Relaxed structures: Ir6InAl

In Ir6InAl, one Ir atom in 24 (next to 4 In and 8 Ir) was replaced by Co, Pd or Au. All runs used one cell of 32 atoms, in which the atoms and the lattice relaxed.

Co substituting for Ir (next to 4 In and 8 Ir) in Ir6InAl (P4/mmm), 1 in 24, spin-polarized, relaxed in r2SCAN:
{"group": "I4/mmm", "cell": {"a": 7.803, "c": 15.439}, "sites": [["Al", "8f", 0.25, 0.25, 0.25], ["Co", "2b", 0, 0, 0.5], ["In", "8h", 0.2498, 0.2498, 0.5], ["Ir", "2a", 0, 0, 0], ["Ir", "4c", 0, 0.5, 0], ["Ir", "4d", 0, 0.5, 0.25], ["Ir", "4e", 0, 0, 0.2517], ["Ir", "16n", 0, 0.2483, 0.371], ["Ir", "16n", 0, 0.2494, 0.1315]]}

Co substituting for Ir (next to 4 In and 8 Ir) in Ir6InAl (P4/mmm), 1 in 24, spin-polarized, relaxed in PBEsol:
{"group": "I4/mmm", "cell": {"a": 7.749, "c": 15.451}, "sites": [["Al", "8f", 0.25, 0.25, 0.25], ["Co", "2b", 0, 0, 0.5], ["In", "8h", 0.2472, 0.2472, 0.5], ["Ir", "2a", 0, 0, 0], ["Ir", "4c", 0, 0.5, 0], ["Ir", "4d", 0, 0.5, 0.25], ["Ir", "4e", 0, 0, 0.2506], ["Ir", "16n", 0, 0.2481, 0.3707], ["Ir", "16n", 0, 0.2498, 0.1305]]}

Pd substituting for Ir (next to 4 In and 8 Ir) in Ir6InAl (P4/mmm), 1 in 24, relaxed in r2SCAN:
{"group": "I4/mmm", "cell": {"a": 7.793, "c": 15.567}, "sites": [["Al", "8f", 0.25, 0.25, 0.25], ["In", "8h", 0.2489, 0.2489, 0.5], ["Ir", "2a", 0, 0, 0], ["Ir", "4c", 0, 0.5, 0], ["Ir", "4d", 0, 0.5, 0.25], ["Ir", "4e", 0, 0, 0.2505], ["Ir", "16n", 0, 0.2492, 0.1308], ["Ir", "16n", 0, 0.251, 0.3682], ["Pd", "2b", 0, 0, 0.5]]}

Pd substituting for Ir (next to 4 In and 8 Ir) in Ir6InAl (P4/mmm), 1 in 24, relaxed in PBEsol:
{"group": "I4/mmm", "cell": {"a": 7.762, "c": 15.517}, "sites": [["Al", "8f", 0.25, 0.25, 0.25], ["In", "8h", 0.2487, 0.2487, 0.5], ["Ir", "2a", 0, 0, 0], ["Ir", "4c", 0, 0.5, 0], ["Ir", "4d", 0, 0.5, 0.25], ["Ir", "4e", 0, 0, 0.2504], ["Ir", "16n", 0, 0.2493, 0.1305], ["Ir", "16n", 0, 0.2509, 0.3684], ["Pd", "2b", 0, 0, 0.5]]}

Au substituting for Ir (next to 4 In and 8 Ir) in Ir6InAl (P4/mmm), 1 in 24, relaxed in r2SCAN:
{"group": "I4/mmm", "cell": {"a": 7.833, "c": 15.49}, "sites": [["Al", "8f", 0.25, 0.25, 0.25], ["Au", "2b", 0, 0, 0.5], ["In", "8h", 0.2475, 0.2475, 0], ["Ir", "2a", 0, 0, 0], ["Ir", "4c", 0, 0.5, 0], ["Ir", "4d", 0, 0.5, 0.25], ["Ir", "4e", 0, 0, 0.2515], ["Ir", "16n", 0, 0.2487, 0.1317], ["Ir", "16n", 0, 0.2524, 0.3679]]}

Au substituting for Ir (next to 4 In and 8 Ir) in Ir6InAl (P4/mmm), 1 in 24, relaxed in PBEsol:
{"group": "I4/mmm", "cell": {"a": 7.799, "c": 15.446}, "sites": [["Al", "8f", 0.25, 0.25, 0.25], ["Au", "2b", 0, 0, 0.5], ["In", "8h", 0.2478, 0.2478, 0], ["Ir", "2a", 0, 0, 0], ["Ir", "4c", 0, 0.5, 0], ["Ir", "4d", 0, 0.5, 0.25], ["Ir", "4e", 0, 0, 0.2514], ["Ir", "16n", 0, 0.2487, 0.1314], ["Ir", "16n", 0, 0.2524, 0.3682]]}
